Relaxed structures: AuSn

In AuSn, one Sn atom in 16 was replaced by Al, Ge or Bi. All runs used one cell of 32 atoms, in which the atoms and the lattice relaxed.

Al substituting for Sn in AuSn (P63/mmc), 1 in 16, relaxed in PBEsol (VASP):
{"group": "P-6m2", "cell": {"a": 8.611, "c": 11.052}, "sites": [["Al", "1a", 0, 0, 0], ["Au", "2i", "2/3", "1/3", 0.1255], ["Au", "2i", "2/3", "1/3", 0.3757], ["Au", "6n", 0.1566, 0.3131, 0.1225], ["Au", "6n", 0.1697, 0.3394, 0.3735], ["Sn", "1b", 0, 0, 0.5], ["Sn", "2h", "1/3", "2/3", 0.2396], ["Sn", "3j", 0.0011, 0.5005, 0], ["Sn", "3k", 0.0017, 0.5009, 0.5], ["Sn", "6n", 0.333, 0.1665, 0.2516]]}

Ge substituting for Sn in AuSn (P63/mmc), 1 in 16, relaxed in PBEsol (VASP):
{"group": "P-6m2", "cell": {"a": 8.628, "c": 11.078}, "sites": [["Au", "2i", "2/3", "1/3", 0.1252], ["Au", "2i", "2/3", "1/3", 0.3754], ["Au", "6n", 0.1615, 0.323, 0.1234], ["Au", "6n", 0.1675, 0.3351, 0.3742], ["Ge", "1a", 0, 0, 0], ["Sn", "1b", 0, 0, 0.5], ["Sn", "2h", "1/3", "2/3", 0.2444], ["Sn", "3j", 0.0006, 0.5003, 0], ["Sn", "3k", 0.0013, 0.5006, 0.5], ["Sn", "6n", 0.3332, 0.1666, 0.2502]]}

Bi substituting for Sn in AuSn (P63/mmc), 1 in 16, relaxed in PBEsol (VASP):
{"group": "P-6m2", "cell": {"a": 8.706, "c": 11.083}, "sites": [["Au", "2i", "2/3", "1/3", 0.1248], ["Au", "2i", "2/3", "1/3", 0.3744], ["Au", "6n", 0.1658, 0.3317, 0.3757], ["Au", "6n", 0.1717, 0.3434, 0.1264], ["Bi", "1a", 0, 0, 0], ["Sn", "1b", 0, 0, 0.5], ["Sn", "2h", "1/3", "2/3", 0.2557], ["Sn", "3j", 0.5003, 0.0005, 0], ["Sn", "3k", 0.5009, 0.0018, 0.5], ["Sn", "6n", 0.333, 0.1665, 0.2493]]}
